Computed properties of NbCrPb (P-62m)

This crystal was modelled from NbCrGe (P-62m) by replacing Ge by Pb.

VASP relaxed the cell in PBEsol, with PBE PAW potentials (Cr_pv, Nb_sv, Pb_d), a 500 eV cutoff, Gaussian smearing of 0.1 eV. That geometry also served for r2SCAN+rVV10 (VASP). A copy was also relaxed with the machine-learned potential MACE-MPA-0.

Computing times, on virtual CPUs of a shared server
Method | k-points | One run
PBEsol (VASP) | 6×6×10 | 4.6 min on 4 CPUs
r2SCAN+rVV10 (VASP) | 6×6×10 | 7.2 min on 6 CPUs
MACE-MPA-0 | n/a | under 1 s on 1 CPU
One run is the wall time to compute the 9-atom cell from scratch, at fixed geometry with those k-points, plus any analysis of its bands, orbitals and charges, which differs between methods.

The cell's proportions changed by 29% as it relaxed. The density of states is a broadened average over interpolated bands, and can be 20% or more from the value at the Fermi level itself. The spins were started parallel, and another order may lie lower.

The crystal is hexagonal (P-62m). Its primitive cell in JSON:
{"lattice_angstrom": [[0.0, 3.9363, -6.8178], [0.0, 3.9363, 6.8178], [3.0201, 0.0, 0.0]], "species": ["Cr", "Cr", "Cr", "Pb", "Pb", "Pb", "Nb", "Nb", "Nb"], "fractional": [[0.3008, 0.0, 0.0], [0.6992, 0.6992, 0.0], [0.0, 0.3008, 0.0], [0.6667, 0.3333, 0.0], [0.0, 0.0, 0.5], [0.3333, 0.6667, 0.0], [0.0, 0.6368, 0.5], [0.6368, 0.0, 0.5], [0.3632, 0.3632, 0.5]]}

Method | Formation energy (eV/atom) | Spin moment per atom (μB) | Volume per atom (Å³) | Density of states at E_F (states/eV per atom)
PBEsol | 0.571 | 0.67 | 18.01 | 0.84
MACE-MPA-0 | 0.543 | n/a | 19.18 | n/a
r2SCAN+rVV10 | n/a | 0.79 | n/a | 0.65

It has no band gap in PBEsol, and the states at the Fermi level are mainly Cr d and Nb d.

At 0 K, MACE-MPA-0 finds it unstable against strain. In PBEsol it is unstable against its elements.